Orthorhombic MoCSe from first principles

This crystal was derived from MoCS (Cmc21; itself made from MoP2 by substitution) by replacing S by Se.

Method
VASP relaxed the cell in r2SCAN, with PBE PAW potentials (C, Se, Mo_sv), a 520 eV cutoff, Gaussian smearing of 0.1 eV. A copy was also relaxed with PBEsol (Quantum ESPRESSO), the machine-learned potential PET-MAD-S 1.6 and TM (VASP).

Computing times, on virtual CPUs of a shared AMD EPYC server
Method | k-points | One run
r2SCAN (VASP) | 14×14×9 | not given
PBEsol (Quantum ESPRESSO) | 14×14×9 | 2 min on 16 CPUs
r2SCAN+rVV10 (VASP) | 14×14×9 | not given
TM (VASP) | 14×14×9 | not given
PET-MAD-S 1.6 | n/a | under 1 s on 1 CPU
One run is the wall time to compute the 6-atom cell from scratch, at fixed geometry with those k-points, plus any analysis of its bands, orbitals and charges, which differs between methods.

The formation energy's elemental references include diamond-cubic C. TM is Tao and Mo's meta-GGA, which comes from an expansion of the density matrix. The density of states is a broadened average over interpolated bands, and can be 20% or more from the value at the Fermi level itself.

Properties
Method | Formation energy (eV/atom) | Volume per atom (Å³) | Bulk modulus (GPa) | Density of states at E_F (states/eV per atom)
r2SCAN | 0.579 | 13.19 | n/a | 0.22
PBEsol | 0.518 | 12.82 | n/a | 0.23
PET-MAD-S 1.6 | n/a | 13.40 | 174 | n/a
TM | 0.517 | 12.92 | n/a | 0.24

It has no band gap in r2SCAN, and the states at the Fermi level are mainly Mo d.

Stability
At 0 K, PET-MAD-S 1.6 finds no imaginary vibration in a supercell of 48 atoms. In r2SCAN it is unstable against its elements.

Structure
The crystal is orthorhombic (Cmc21). Its primitive cell in fractional coordinates:
a, b, c = 5.498, 5.498, 4.809 Å; α, β, γ = 90°, 90°, 147.01°
C 0.2981 0.7019 0.1989
C 0.7019 0.2981 0.6989
Se 0.5804 0.4196 0.4019
Se 0.4196 0.5804 0.9019
Mo 0.8833 0.1167 0.4742
Mo 0.1167 0.8833 0.9742